Relaxed structures: TiCoSb

Biaxial strain was applied to TiCoSb in the (001) plane. Positive strain is tensile. Indices refer to the conventional cell of the ordered crystal (F-43m). The atoms and the rest of the lattice relaxed, so that the only stress is the imposed one.

TiCoSb (F-43m), -1.2% biaxial strain in the (001) plane, relaxed in PBEsol (VASP):
{"group": "I-4m2", "cell": {"a": 4.064, "c": 5.864}, "sites": [["Co", "2d", 0, 0.5, 0.75], ["Sb", "2b", 0, 0, 0.5], ["Ti", "2a", 0, 0, 0]]}

TiCoSb (F-43m), -1.2% biaxial strain in the (001) plane, relaxed in WC (GPAW):
{"group": "I-4m2", "cell": {"a": 4.069, "c": 5.872}, "sites": [["Co", "2d", 0, 0.5, 0.75], ["Sb", "2b", 0, 0, 0.5], ["Ti", "2a", 0, 0, 0]]}

TiCoSb (F-43m), +1.2% biaxial strain in the (001) plane, relaxed in PBEsol (VASP):
{"group": "I-4m2", "cell": {"a": 4.163, "c": 5.774}, "sites": [["Co", "2d", 0, 0.5, 0.75], ["Sb", "2b", 0, 0, 0.5], ["Ti", "2a", 0, 0, 0]]}

TiCoSb (F-43m), +1.2% biaxial strain in the (001) plane, relaxed in WC (GPAW):
{"group": "I-4m2", "cell": {"a": 4.168, "c": 5.781}, "sites": [["Co", "2c", 0, 0.5, 0.25], ["Sb", "2b", 0, 0, 0.5], ["Ti", "2a", 0, 0, 0]]}

TiCoSb (F-43m), +2.4% biaxial strain in the (001) plane, relaxed in PBEsol (VASP):
{"group": "I-4m2", "cell": {"a": 4.212, "c": 5.734}, "sites": [["Co", "2d", 0, 0.5, 0.75], ["Sb", "2b", 0, 0, 0.5], ["Ti", "2a", 0, 0, 0]]}

TiCoSb (F-43m), +2.4% biaxial strain in the (001) plane, relaxed in WC (GPAW):
{"group": "I-4m2", "cell": {"a": 4.217, "c": 5.74}, "sites": [["Co", "2d", 0, 0.5, 0.75], ["Sb", "2b", 0, 0, 0.5], ["Ti", "2a", 0, 0, 0]]}

TiCoSb (F-43m), +2.4% biaxial strain in the (001) plane, other dimensions held, relaxed in PBEsol (VASP):
{"group": "I-4m2", "cell": {"a": 4.212, "c": 5.817}, "sites": [["Co", "2d", 0, 0.5, 0.75], ["Sb", "2b", 0, 0, 0.5], ["Ti", "2a", 0, 0, 0]]}

TiCoSb (F-43m), +2.4% biaxial strain in the (001) plane, other dimensions held, relaxed in WC (GPAW):
{"group": "I-4m2", "cell": {"a": 4.217, "c": 5.825}, "sites": [["Co", "2d", 0, 0.5, 0.75], ["Sb", "2b", 0, 0, 0.5], ["Ti", "2a", 0, 0, 0]]}
